Computed properties of NiSnBiSb (Pm)

NiSnBiSb was modelled from NiSnSb2 (P3m1; itself made from GaSb by substitution) by making a 1 + 1 superlattice of Sb and Bi (11-20) planes (on the ordered crystal's own axes).

How was it computed?
r2SCAN: meta-GGA DFT (VASP), gave the structure
PBEsol: plane-wave DFT (VASP), relaxed for itself
MACE-MPA-0: machine-learned potential, relaxed for itself

Computing times, on virtual CPUs of a shared Intel Xeon server
Method | k-points | One run
r2SCAN (VASP) | 10×6×5 | not given
PBEsol (VASP) | 10×6×5 | not given
rSCAN (GPAW) | 10×6×5 | 15 min on 8 CPUs
TASK (VASP) | 10×6×5 | not given
HSE06 (VASP) | 8×6×4 | not given
MACE-MPA-0 | n/a | under 1 s on 1 CPU
PBEsol+DMFT (w2dynamics) | 8×6×4 | not given
One run is the wall time to compute the 8-atom cell from scratch, at fixed geometry with those k-points, plus any analysis of its bands, orbitals and charges, which differs between methods. HSE06 (VASP) takes its exact exchange from every second k-point along each axis. DMFT's k-points and times are for primitive cells, which can have fewer atoms, and one run covers its bands and all the iterations of its loop.

The properties listed below are for a state with no moment on Ni. Optical values are for the mean permittivity over polarisations, from direct transitions, broadened by 0.1 eV or more, and lack excitons, local fields and phonons. They have a k-mesh of their own (14×10×8), which can leave them a few per cent off. Free electrons have Gaussian fillings of 0.2 eV here, and an assumed damping of 0.1 eV. In tests on known metals, the reflectance of orange or red light was typically 5 points off, but up to 30 in coloured ones such as copper and gold. The k-mesh alone can make changes of about 3% in the density of states, so its trend here is hardly resolved.

Where are the atoms?
data_NiSnBiSb
_symmetry_space_group_name_H-M 'Pm'
_symmetry_Int_Tables_number 6
_cell_length_a 7.306
_cell_length_b 4.204
_cell_length_c 7.678
_cell_angle_alpha 90
_cell_angle_beta 90.21
_cell_angle_gamma 90
loop_
_atom_site_label
_atom_site_fract_x
_atom_site_fract_y
_atom_site_fract_z
Ni1 0.6531 0 0.9827
Ni2 0.1841 0.5 0.0125
Sn1 0.9999 0 0.5257
Sn2 0.4974 0.5 0.5199
Bi1 0.0027 0 0.9152
Sb1 0.4986 0.5 0.8935
Bi2 0.6675 0 0.3165
Sb2 0.1634 0.5 0.3336

What is known of its stability?
At 0 K, MACE-MPA-0 finds no imaginary vibration in a supercell of 16 atoms. In r2SCAN it is unstable against its elements.

What does the calculation predict?
Property | Method and value
Formation energy (eV/atom) | r2SCAN gives 0.186, PBEsol gives 0.198, MACE-MPA-0 gives 0.145
Volume per atom (Å³) | r2SCAN gives 29.48, PBEsol gives 28.72, MACE-MPA-0 gives 30.21
Reflectance at 589 nm (%) | r2SCAN gives 54.0, PBEsol gives 54.3
Refractive index at 589 nm | r2SCAN gives 2.82, PBEsol gives 2.61

It has no band gap in r2SCAN. It has none in HSE06 either. Dynamical mean-field theory (PBEsol+DMFT in w2dynamics; U = 8.5 eV and J = 0.93 eV on Ni d; a static U of 2 eV on Sb p) describes the paramagnet at 600 K. Such results depend on U and J, and some true Mott insulators stay metals. The paramagnet is a Fermi liquid. It has a mass enhancement of 1.3 and no large unscreened d moment.